Cubic VMnCoSi from first principles

The starting structure is a calculated one from the Open Quantum Materials Database.

Method
Structure relaxed by PBEsol in the program VASP. Also run on that structure: LDA+SOC (VASP). Relaxed separately: the machine-learned potential PET-OMat-S.

Computing times, on virtual CPUs of a shared Intel Xeon server
Method | k-points | One run
PBEsol (VASP) | 12×12×12 | not given
LDA+SOC (VASP) | 12×12×12 | not given
r2SCAN (VASP) | 12×12×12 | not given
PET-OMat-S | n/a | under 1 s on 1 CPU
PBEsol+DMFT (w2dynamics) | 10×10×10 | 14 min on 8 CPUs
One run is the wall time to compute the 4-atom cell from scratch, at fixed geometry with those k-points, plus any analysis of its bands, orbitals and charges, which differs between methods. DMFT's k-points and times are for primitive cells, which can have fewer atoms, and one run covers its bands and all the iterations of its loop.

The formation energy's elemental references include antiferromagnetic fcc Mn. The density of states is a broadened average over interpolated bands, and can be 20% or more from the value at the Fermi level itself. Bulk VMnCoSi was computed with parallel spins. At its relaxed geometry under PBEsol, the lower of two antiparallel starts ends about 15 meV per magnetic atom higher, and no other order was tried.

Structure
data_VMnCoSi
_symmetry_space_group_name_H-M 'F-43m'
_symmetry_Int_Tables_number 216
_cell_length_a 5.585
_cell_length_b 5.585
_cell_length_c 5.585
_cell_angle_alpha 90
_cell_angle_beta 90
_cell_angle_gamma 90
loop_
_atom_site_label
_atom_site_fract_x
_atom_site_fract_y
_atom_site_fract_z
Si1 0 0 0.5
V1 0 0 0
Mn1 0.25 0.25 0.25
Co1 0.25 0.25 0.75

Properties
Formation energy (eV/atom): PBEsol gives −0.546, PET-OMat-S gives −0.485
Spin moment per atom (μB): PBEsol gives 0.23, LDA+SOC gives 0.20
Volume per atom (Å³): PBEsol gives 10.89, PET-OMat-S gives 11.28
Bulk modulus (GPa): PBEsol gives 260, PET-OMat-S gives 217
Density of states at E_F (states/eV per atom): PBEsol gives 0.87, LDA+SOC gives 1.05
Shear modulus (GPa): PBEsol gives 94, PET-OMat-S gives 75

It has no band gap in PBEsol, and the states at the Fermi level are mainly Co d, V d and Mn d. Dynamical mean-field theory (PBEsol+DMFT in w2dynamics; U = 7.3 eV and J = 0.88 eV on Co d; U = 6 eV and J = 0.76 eV on Mn d; U = 4.9 eV and J = 0.64 eV on V d) describes the paramagnet at 600 K. Such results depend on U and J. The paramagnet is a Fermi liquid. It has a mass enhancement of 1.6 and no large unscreened d moment.

Stability
At 0 K, PBEsol finds no imaginary vibration at the zone centre.